Relaxed structures: Ba2MgWO6

Biaxial strain was applied to Ba2MgWO6 in the (001) plane. Positive strain is tensile. The atoms and the rest of the lattice relaxed, so that the only stress is the imposed one.

Ba2MgWO6 (Fm-3m), relaxed in optB88-vdW (SIESTA):
{"group": "Fm-3m", "cell": {"a": 8.163}, "sites": [["Ba", "8c", 0.25, 0.25, 0.25], ["Mg", "4b", 0, 0, 0.5], ["O", "24e", 0, 0, 0.239], ["W", "4a", 0, 0, 0]]}

Ba2MgWO6 (Fm-3m), -1.6% biaxial strain in the (001) plane, relaxed in PBEsol (VASP):
{"group": "I4/mmm", "cell": {"a": 5.616, "c": 8.184}, "sites": [["Ba", "4d", 0, 0.5, 0.25], ["Mg", "2b", 0, 0, 0.5], ["O", "4e", 0, 0, 0.2372], ["O", "8h", 0.2419, 0.2419, 0], ["W", "2a", 0, 0, 0]]}

Ba2MgWO6 (Fm-3m), -1.6% biaxial strain in the (001) plane, relaxed in optB88-vdW (SIESTA):
{"group": "I4/mmm", "cell": {"a": 5.681, "c": 8.275}, "sites": [["Ba", "4d", 0, 0.5, 0.25], ["Mg", "2b", 0, 0, 0.5], ["O", "4e", 0, 0, 0.2366], ["O", "8h", 0.2413, 0.2413, 0], ["W", "2a", 0, 0, 0]]}

Ba2MgWO6 (Fm-3m), -0.8% biaxial strain in the (001) plane, relaxed in PBEsol (VASP):
{"group": "I4/mmm", "cell": {"a": 5.662, "c": 8.126}, "sites": [["Ba", "4d", 0, 0.5, 0.25], ["Mg", "2b", 0, 0, 0.5], ["O", "4e", 0, 0, 0.2384], ["O", "8h", 0.2408, 0.2408, 0], ["W", "2a", 0, 0, 0]]}

Ba2MgWO6 (Fm-3m), -0.8% biaxial strain in the (001) plane, relaxed in optB88-vdW (SIESTA):
{"group": "I4/mmm", "cell": {"a": 5.727, "c": 8.219}, "sites": [["Ba", "4d", 0, 0.5, 0.25], ["Mg", "2b", 0, 0, 0.5], ["O", "4e", 0, 0, 0.2378], ["O", "8h", 0.2401, 0.2401, 0], ["W", "2a", 0, 0, 0]]}

Ba2MgWO6 (Fm-3m), +0.8% biaxial strain in the (001) plane, relaxed in PBEsol (VASP):
{"group": "I4/mmm", "cell": {"a": 5.753, "c": 8.021}, "sites": [["Ba", "4d", 0, 0.5, 0.25], ["Mg", "2b", 0, 0, 0.5], ["O", "4e", 0, 0, 0.2407], ["O", "8h", 0.2383, 0.2383, 0], ["W", "2a", 0, 0, 0]]}

Ba2MgWO6 (Fm-3m), +0.8% biaxial strain in the (001) plane, relaxed in optB88-vdW (SIESTA):
{"group": "I4/mmm", "cell": {"a": 5.819, "c": 8.112}, "sites": [["Ba", "4d", 0, 0.5, 0.25], ["Mg", "2b", 0, 0, 0.5], ["O", "4e", 0, 0, 0.2401], ["O", "8h", 0.2377, 0.2377, 0], ["W", "2a", 0, 0, 0]]}

Ba2MgWO6 (Fm-3m), +1.6% biaxial strain in the (001) plane, relaxed in PBEsol (VASP):
{"group": "I4/mmm", "cell": {"a": 5.799, "c": 7.973}, "sites": [["Ba", "4d", 0, 0.5, 0.25], ["Mg", "2b", 0, 0, 0.5], ["O", "4e", 0, 0, 0.2417], ["O", "8h", 0.2371, 0.2371, 0], ["W", "2a", 0, 0, 0]]}

Ba2MgWO6 (Fm-3m), +1.6% biaxial strain in the (001) plane, relaxed in optB88-vdW (SIESTA):
{"group": "I4/mmm", "cell": {"a": 5.865, "c": 8.063}, "sites": [["Ba", "4d", 0, 0.5, 0.25], ["Mg", "2b", 0, 0, 0.5], ["O", "4e", 0, 0, 0.2411], ["O", "8h", 0.2365, 0.2365, 0], ["W", "2a", 0, 0, 0]]}

Ba2MgWO6 (Fm-3m), +1.6% biaxial strain in the (001) plane, other dimensions held, relaxed in PBEsol (VASP):
{"group": "I4/mmm", "cell": {"a": 5.799, "c": 8.072}, "sites": [["Ba", "4d", 0, 0.5, 0.25], ["Mg", "2b", 0, 0, 0.5], ["O", "4e", 0, 0, 0.2399], ["O", "8h", 0.2372, 0.2372, 0], ["W", "2a", 0, 0, 0]]}

Ba2MgWO6 (Fm-3m), +1.6% biaxial strain in the (001) plane, other dimensions held, relaxed in optB88-vdW (SIESTA):
{"group": "I4/mmm", "cell": {"a": 5.865, "c": 8.164}, "sites": [["Ba", "4d", 0, 0.5, 0.25], ["Mg", "2b", 0, 0, 0.5], ["O", "4e", 0, 0, 0.2393], ["O", "8h", 0.2366, 0.2366, 0], ["W", "2a", 0, 0, 0]]}
